Er2Ti2Ni15 (R-3m)

The starting structure is that of Sm2Mn2Fe15 (R-3m), with Sm replaced by Er, Fe replaced by Ni, and Mn replaced by Ti.

VASP relaxed the atoms and the lattice in PBE, with PBE PAW potentials (Ti_pv, Ni_pv, Er_3), a 520 eV cutoff, Gaussian smearing of 0.1 eV and 4×4×4 k-points along the computed cell's own vectors. The spins are collinear and spin–orbit coupling is left out, so no moment has an orbital part. An atom's moment is the part within a sphere round it, so the atoms' moments needn't add up to the cell's.

Computing times, on virtual CPUs of a shared server
Method | k-points | Work | Runs | Total CPU time
PBE (VASP) | 4×4×4 | 1 cell of 19 atoms, relaxed | 2 | 91 min
A total includes any relaxation, mostly from another method's geometry, and further runs for band edges, spin states, other properties or references, whose cells and meshes can differ.

The 4f electrons of Er are frozen in the core, as in Er³⁺, so no computed moment includes theirs. By Hund's rules the free ion has 9 μB, from spin and orbit together, and a crystal's field can lower that. The PBE formation energy is against the pure elements, each relaxed by the same method, and has no fitted corrections. In a test on known compounds, such values lay typically 0.05 eV per atom from measured enthalpies, and over 0.18 in one case of ten. It doesn't show whether the crystal is stable against other compounds.

The crystal is trigonal, R-3m (No. 166, hexagonal axes), with a = 8.277 Å, c = 12.312 Å. These and the sites are of the conventional cell, and the computed one has 19 atoms.

Element | Site | Position | Spin moment in PBE, without the 4f electrons of Er (μB)
Ti | 6c | 0, 0, 0.1016 | −0.05
Ni | 9d | 0, 1/2, 1/2 | 0.07
Ni | 18f | 0, 0.3004, 0 | 0.10
Ni | 18h | 0.0003, 0.5002, 0.1557 | 0.08
Er | 6c | 0, 0, 0.3495 | −0.02

Property | Method and value
Net spin moment of the 19-atom cell, without the 4f electrons of Er | PBE gives 1.05 μB
Formation energy | PBE gives −0.322 eV/atom
Volume | PBE gives 12.82 Å³ per atom

In PBE the state given has antiparallel spins that don't cancel, and no gap or one of under 0.1 eV. Its spins started with sizes of 1.5 μB on Ni. The crystal was relaxed from a start with parallel spins. No other order was tried, so the true one is left open. The relaxation kept the symmetry of the atoms and their starting spins. Any distortions of under 0.02 Å were then averaged out.